Relaxed structures: Ga2Al2P3As

In Ga2Al2P3As, every P atom was replaced by N or Sb. Each began in the structure of Ga2Al2P3As, and the atoms and the lattice relaxed within its symmetry.

Ga2Al2N3As (Cm), relaxed in PBE (VASP):
{"group": "Cm", "cell": {"a": 12.662, "b": 3.343, "c": 5.981, "beta": 117.94}, "sites": [["Al", "2a", 0.2261, 0.5, 0.351], ["Al", "2a", 0.2485, 0, 0.9567], ["As", "2a", 0.3146, 0, 0.6524], ["Ga", "2a", 0.0007, 0, 0.3362], ["Ga", "2a", 0.0221, 0.5, 0.8429], ["N", "2a", 0.0565, 0.5, 0.2215], ["N", "2a", 0.0778, 0, 0.7451], ["N", "2a", 0.3037, 0.5, 0.1443]]}

Ga2Al2Sb3As (Cm), relaxed in PBE (VASP):
{"group": "Cm", "cell": {"a": 16.007, "b": 4.302, "c": 7.446, "beta": 117.69}, "sites": [["Al", "2a", 0.2511, 0, 0.9032], ["Al", "2a", 0.257, 0.5, 0.4369], ["As", "2a", 0.3124, 0, 0.6465], ["Ga", "2a", 0.4923, 0, 0.8282], ["Ga", "2a", 0.4993, 0.5, 0.331], ["Sb", "2a", 0.06, 0, 0.7273], ["Sb", "2a", 0.066, 0.5, 0.2333], ["Sb", "2a", 0.3119, 0.5, 0.1437]]}
